Computed properties of HfTiAuCu (P4mm)

The starting structure is a calculated one from the Alexandria database (agm005210079).

Method
Structure relaxed by r2SCAN in our DFT code. Relaxed separately: PBEsol (our DFT code).

Computing times, on virtual CPUs of a shared AMD EPYC server
Method | k-points | One run
r2SCAN (our DFT code) | 11×11×6 | 54 s on 1 CPU
PBEsol (our DFT code) | 11×11×6 | 36 s on 1 CPU
MS2 (GPAW) | 11×11×6 | not given
mBEEF (VASP) | 11×11×6 | not given
HISS (our DFT code) | 9×9×5 | 47 s on 4 CPUs
One run is the wall time to compute the 4-atom cell from scratch, at fixed geometry with those k-points, plus any analysis of its bands, orbitals and charges, which differs between methods.

The plasma energy is the unscreened one, from the bands' slopes on the Fermi surface, which was sampled on a fine grid of its own, and not on the k-mesh. It is not the plasmon's energy, which is shifted by transitions between bands. Among metals that have been measured, Drude fits to optical data mostly come within 10% of such values for simple and noble metals. They are up to about 40% lower for transition metals and their compounds, and lower still for strongly correlated ones. The mean over directions is a root mean square. Spin-orbit coupling can matter with Au and Hf: in tests on metals with 5d elements, it lowered the plasma energy by 5% typically and 17% at most. The resistivity is only the part that phonons cause in a perfect, ordered crystal, by the Boltzmann equation with harmonic phonons and no thermal expansion. In tests, half of 74 compounds measured 1.1 to 2 times r2SCAN's value, or 1.2 to 2.1 times PBEsol's, in part from their defects. A quarter measured more, carbides often several times as much, and a few about a third less than was computed. Spin-orbit coupling is left out, and can matter with Au or Hf: in tests with Ta, W, Re, Ir and Pt, leaving it out put the resistivity 4 to 36% low. The mean over directions is the inverse of the mean conductivity, and is near a polycrystal's value.

Structure
The crystal is tetragonal, P4mm (No. 99), with a = 3.302 Å, c = 6.135 Å. Its sites are Ti 1b (1/2, 1/2, 0.292); Cu 1b (1/2, 1/2, 0.759); Hf 1a (0, 0, 0.999); Au 1a (0, 0, 0.526).

Properties
Property | Method and value
Formation energy (eV/atom) | r2SCAN gives −0.345, PBEsol gives −0.342
Volume per atom (Å³) | r2SCAN gives 16.72, PBEsol gives 16.35
Resistivity from phonons at 300 K (mean over directions), in μΩ cm | r2SCAN gives 19.5, PBEsol gives 17.1
Drude plasma energy (mean over directions), in eV | r2SCAN gives 4.25, PBEsol gives 4.36

It has no band gap in r2SCAN, and the states at the Fermi level are mainly Ti d and Hf d. It has none in HISS either.

Stability
At 0 K, r2SCAN finds no imaginary vibration in a supercell of 128 atoms.